Relaxed structures: LiFeAs

In LiFeAs, one Li atom in 8 was replaced by Mg or Cd. All runs used one cell of 24 atoms, in which the atoms and the lattice relaxed.

LiFeAs (P4/nmm), spin-polarized, relaxed in r2SCAN (VASP) (doubtful):
{"group": "P4/nmm", "origin": 2, "cell": {"a": 3.686, "c": 6.583}, "sites": [["As", "2c", 0.25, 0.25, 0.2505], ["Fe", "2b", 0.25, 0.75, 0.5], ["Li", "2c", 0.25, 0.25, 0.8461]]}

Mg substituting for Li in LiFeAs (P4/nmm), 1 in 8, spin-polarized, relaxed in PBE (VASP) (doubtful):
{"group": "I4mm", "cell": {"a": 7.584, "c": 12.299}, "sites": [["As", "2a", 0, 0, 0.1296], ["As", "2a", 0, 0, 0.6414], ["As", "4b", 0, 0.5, 0.1343], ["As", "8c", 0.246, 0.246, 0.8645], ["Fe", "8d", 0, 0.2456, 0.2497], ["Fe", "8d", 0, 0.2539, 0.75], ["Li", "2a", 0, 0, 0.9148], ["Li", "4b", 0, 0.5, 0.4171], ["Li", "8c", 0.2489, 0.2489, 0.0841], ["Mg", "2a", 0, 0, 0.4179]]}

Cd substituting for Li in LiFeAs (P4/nmm), 1 in 8, spin-polarized, relaxed in PBE (VASP) (doubtful):
{"group": "I4mm", "cell": {"a": 7.609, "c": 12.373}, "sites": [["As", "2a", 0, 0, 0.13], ["As", "2a", 0, 0, 0.6431], ["As", "4b", 0, 0.5, 0.1345], ["As", "8c", 0.2419, 0.2419, 0.8632], ["Cd", "2a", 0, 0, 0.4255], ["Fe", "8d", 0, 0.2452, 0.2509], ["Fe", "8d", 0, 0.2539, 0.7482], ["Li", "2a", 0, 0, 0.9153], ["Li", "4b", 0, 0.5, 0.4169], ["Li", "8c", 0.2476, 0.2476, 0.0835]]}

Cd substituting for Li in LiFeAs (P4/nmm), 1 in 8, spin-polarized, relaxed in r2SCAN (VASP) (doubtful):
{"group": "I4mm", "cell": {"a": 7.439, "c": 13.228}, "sites": [["As", "2a", 0, 0, 0.1265], ["As", "2a", 0, 0, 0.6302], ["As", "4b", 0, 0.5, 0.123], ["As", "8c", 0.242, 0.242, 0.8741], ["Cd", "2a", 0, 0, 0.4265], ["Fe", "8d", 0, 0.2516, 0.25], ["Fe", "8d", 0, 0.2553, 0.7483], ["Li", "2a", 0, 0, 0.9261], ["Li", "4b", 0, 0.5, 0.4222], ["Li", "8c", 0.2467, 0.2467, 0.0778]]}
